Relaxed structures: YTiGe

Biaxial strain was applied to YTiGe in the (001) plane. Positive strain is tensile. The atoms and the rest of the lattice relaxed, so that the only stress is the imposed one.

YTiGe (P4/nmm), -2.4% biaxial strain in the (001) plane, relaxed in PBEsol (GPAW):
{"group": "P4/nmm", "origin": 2, "cell": {"a": 3.915, "c": 7.709}, "sites": [["Ge", "2c", 0.25, 0.25, 0.7561], ["Ti", "2a", 0.25, 0.75, 0], ["Y", "2c", 0.25, 0.25, 0.3451]]}

YTiGe (P4/nmm), -1.2% biaxial strain in the (001) plane, relaxed in PBEsol (GPAW):
{"group": "P4/nmm", "origin": 2, "cell": {"a": 3.963, "c": 7.645}, "sites": [["Ge", "2c", 0.25, 0.25, 0.7561], ["Ti", "2a", 0.25, 0.75, 0], ["Y", "2c", 0.25, 0.25, 0.3441]]}

YTiGe (P4/nmm), +1.2% biaxial strain in the (001) plane, relaxed in PBEsol (GPAW):
{"group": "P4/nmm", "origin": 2, "cell": {"a": 4.059, "c": 7.525}, "sites": [["Ge", "2c", 0.25, 0.25, 0.757], ["Ti", "2a", 0.25, 0.75, 0], ["Y", "2c", 0.25, 0.25, 0.3432]]}

YTiGe (P4/nmm), +2.4% biaxial strain in the (001) plane, relaxed in PBEsol (GPAW):
{"group": "P4/nmm", "origin": 2, "cell": {"a": 4.108, "c": 7.467}, "sites": [["Ge", "2c", 0.25, 0.25, 0.7578], ["Ti", "2a", 0.25, 0.75, 0], ["Y", "2c", 0.25, 0.25, 0.3432]]}

YTiGe (P4/nmm), +2.4% biaxial strain in the (001) plane, other dimensions held, relaxed in PBEsol (GPAW):
{"group": "P4/nmm", "origin": 2, "cell": {"a": 4.108, "c": 7.584}, "sites": [["Ge", "2c", 0.25, 0.25, 0.7586], ["Ti", "2a", 0.25, 0.75, 0], ["Y", "2c", 0.25, 0.25, 0.3416]]}
